Relaxed structures: Pb2SeTe

In Pb2SeTe, a fraction x of the Se atoms was replaced by S. Every composition used one cell of 16 atoms with 4 of these sites, and the atoms and the lattice relaxed.

Pb2SeTe (P4/mmm), relaxed in r2SCAN (our DFT code):
{"group": "P4/mmm", "cell": {"a": 4.505, "c": 6.372}, "sites": [["Pb", "1b", 0, 0, 0.5], ["Pb", "1c", 0.5, 0.5, 0], ["Se", "1d", 0.5, 0.5, 0.5], ["Te", "1a", 0, 0, 0]]}

Pb8Se3STe4 (I4/mmm), unstable to distortion according to a learned potential, relaxed in PBEsol (our DFT code):
{"group": "I4/mmm", "cell": {"a": 8.857, "c": 12.537}, "sites": [["Pb", "4d", 0, 0.5, 0.25], ["Pb", "4e", 0, 0, 0.2553], ["Pb", "8h", 0.2472, 0.2472, 0.5], ["S", "2b", 0, 0, 0.5], ["Se", "2a", 0, 0, 0], ["Se", "4c", 0, 0.5, 0], ["Te", "8f", 0.25, 0.25, 0.25]]}

Pb4SeSTe2 (P4/mmm), relaxed in PBEsol (our DFT code):
{"group": "P4/mmm", "cell": {"a": 6.244, "c": 6.25}, "sites": [["Pb", "1a", 0, 0, 0], ["Pb", "1c", 0.5, 0.5, 0], ["Pb", "2e", 0, 0.5, 0.5], ["S", "1b", 0, 0, 0.5], ["Se", "1d", 0.5, 0.5, 0.5], ["Te", "2f", 0, 0.5, 0]]}

Pb4SeSTe2 (P4/mmm), relaxed in PBE (VASP):
{"group": "P4/mmm", "cell": {"a": 6.357, "c": 6.36}, "sites": [["Pb", "1a", 0, 0, 0], ["Pb", "1c", 0.5, 0.5, 0], ["Pb", "2e", 0, 0.5, 0.5], ["S", "1b", 0, 0, 0.5], ["Se", "1d", 0.5, 0.5, 0.5], ["Te", "2f", 0, 0.5, 0]]}

Pb8SeS3Te4 (I4/mmm), unstable to distortion according to a learned potential, relaxed in PBEsol (our DFT code):
{"group": "I4/mmm", "cell": {"a": 8.8, "c": 12.458}, "sites": [["Pb", "4d", 0, 0.5, 0.25], ["Pb", "4e", 0, 0, 0.2555], ["Pb", "8h", 0.2473, 0.2473, 0.5], ["S", "2b", 0, 0, 0.5], ["S", "4c", 0, 0.5, 0], ["Se", "2a", 0, 0, 0], ["Te", "8f", 0.25, 0.25, 0.25]]}
